Relaxed structures: ZrRuGe2Si2

A uniaxial stress strained ZrRuGe2Si2 along [010]. Positive strain is tensile. Indices refer to the conventional cell of the ordered crystal (C2). The atoms and the rest of the lattice relaxed, so that the only stress is the imposed one.

ZrRuGe2Si2 (C2), -1% uniaxial strain along [010], relaxed in PBEsol:
{"group": "C2", "cell": {"a": 4.83, "b": 8.285, "c": 5.1, "beta": 117.97}, "sites": [["Ge", "2a", 0, 0.1611, 0], ["Ge", "2b", 0, 0.9147, 0.5], ["Ru", "2a", 0, 0.5054, 0], ["Si", "2a", 0, 0.8315, 0], ["Si", "2b", 0, 0.5846, 0.5], ["Zr", "2b", 0, 0.2525, 0.5]]}

ZrRuGe2Si2 (C2), -2% uniaxial strain along [010], relaxed in PBEsol:
{"group": "C2", "cell": {"a": 4.838, "b": 8.202, "c": 5.118, "beta": 117.89}, "sites": [["Ge", "2a", 0, 0.1619, 0], ["Ge", "2b", 0, 0.9145, 0.5], ["Ru", "2a", 0, 0.5053, 0], ["Si", "2a", 0, 0.8307, 0], ["Si", "2b", 0, 0.5852, 0.5], ["Zr", "2b", 0, 0.2524, 0.5]]}

ZrRuGe2Si2 (C2), -3% uniaxial strain along [010], relaxed in PBEsol:
{"group": "C2", "cell": {"a": 4.845, "b": 8.118, "c": 5.137, "beta": 117.8}, "sites": [["Ge", "2a", 0, 0.1627, 0], ["Ge", "2b", 0, 0.9141, 0.5], ["Ru", "2a", 0, 0.5051, 0], ["Si", "2a", 0, 0.83, 0], ["Si", "2b", 0, 0.5857, 0.5], ["Zr", "2b", 0, 0.2523, 0.5]]}

ZrRuGe2Si2 (C2), -3% uniaxial strain along [010], other dimensions held, relaxed in PBEsol:
{"group": "C2", "cell": {"a": 4.821, "b": 8.118, "c": 5.082, "beta": 118.06}, "sites": [["Ge", "2a", 0, 0.1625, 0], ["Ge", "2b", 0, 0.9142, 0.5], ["Ru", "2a", 0, 0.505, 0], ["Si", "2a", 0, 0.8306, 0], ["Si", "2b", 0, 0.5853, 0.5], ["Zr", "2b", 0, 0.2524, 0.5]]}
